Relaxed structures: GaAl2N3

Biaxial strain was applied to GaAl2N3 in the (0001) plane. Positive strain is tensile. The atoms and the rest of the lattice relaxed, so that the only stress is the imposed one.

GaAl2N3 (P3m1), -1% biaxial strain in the (0001) plane, relaxed in PBE (VASP):
{"group": "P3m1", "cell": {"a": 3.126, "c": 15.369}, "sites": [["Al", "1a", 0, 0, 0.502], ["Al", "1a", 0, 0, 0.8288], ["Al", "1c", "2/3", "1/3", 0.3384], ["Al", "1c", "2/3", "1/3", 0.6655], ["Ga", "1a", 0, 0, 0.1706], ["Ga", "1c", "2/3", "1/3", 0.9977], ["N", "1a", 0, 0, 0.2997], ["N", "1a", 0, 0, 0.6261], ["N", "1a", 0, 0, 0.9529], ["N", "1c", "2/3", "1/3", 0.1263], ["N", "1c", "2/3", "1/3", 0.4626], ["N", "1c", "2/3", "1/3", 0.7896]]}

GaAl2N3 (P3m1), -2% biaxial strain in the (0001) plane, relaxed in PBE (VASP):
{"group": "P3m1", "cell": {"a": 3.095, "c": 15.443}, "sites": [["Al", "1a", 0, 0, 0.5024], ["Al", "1a", 0, 0, 0.8293], ["Al", "1c", "2/3", "1/3", 0.3387], ["Al", "1c", "2/3", "1/3", 0.6659], ["Ga", "1a", 0, 0, 0.1711], ["Ga", "1c", "2/3", "1/3", 0.9982], ["N", "1a", 0, 0, 0.2992], ["N", "1a", 0, 0, 0.6257], ["N", "1a", 0, 0, 0.9524], ["N", "1c", "2/3", "1/3", 0.1258], ["N", "1c", "2/3", "1/3", 0.4621], ["N", "1c", "2/3", "1/3", 0.7892]]}

GaAl2N3 (P3m1), -3% biaxial strain in the (0001) plane, relaxed in PBE (VASP):
{"group": "P3m1", "cell": {"a": 3.063, "c": 15.517}, "sites": [["Al", "1a", 0, 0, 0.5028], ["Al", "1a", 0, 0, 0.8297], ["Al", "1c", "2/3", "1/3", 0.3391], ["Al", "1c", "2/3", "1/3", 0.6663], ["Ga", "1a", 0, 0, 0.1716], ["Ga", "1c", "2/3", "1/3", 0.9988], ["N", "1a", 0, 0, 0.2987], ["N", "1a", 0, 0, 0.6252], ["N", "1a", 0, 0, 0.952], ["N", "1c", "2/3", "1/3", 0.1253], ["N", "1c", "2/3", "1/3", 0.4617], ["N", "1c", "2/3", "1/3", 0.7888]]}

GaAl2N3 (P3m1), -3% biaxial strain in the (0001) plane, other dimensions held, relaxed in PBE (VASP):
{"group": "P3m1", "cell": {"a": 3.063, "c": 15.293}, "sites": [["Al", "1a", 0, 0, 0.5024], ["Al", "1a", 0, 0, 0.8293], ["Al", "1c", "2/3", "1/3", 0.3388], ["Al", "1c", "2/3", "1/3", 0.6659], ["Ga", "1a", 0, 0, 0.1713], ["Ga", "1c", "2/3", "1/3", 0.9984], ["N", "1a", 0, 0, 0.2992], ["N", "1a", 0, 0, 0.6256], ["N", "1a", 0, 0, 0.9523], ["N", "1c", "2/3", "1/3", 0.1257], ["N", "1c", "2/3", "1/3", 0.4621], ["N", "1c", "2/3", "1/3", 0.7891]]}
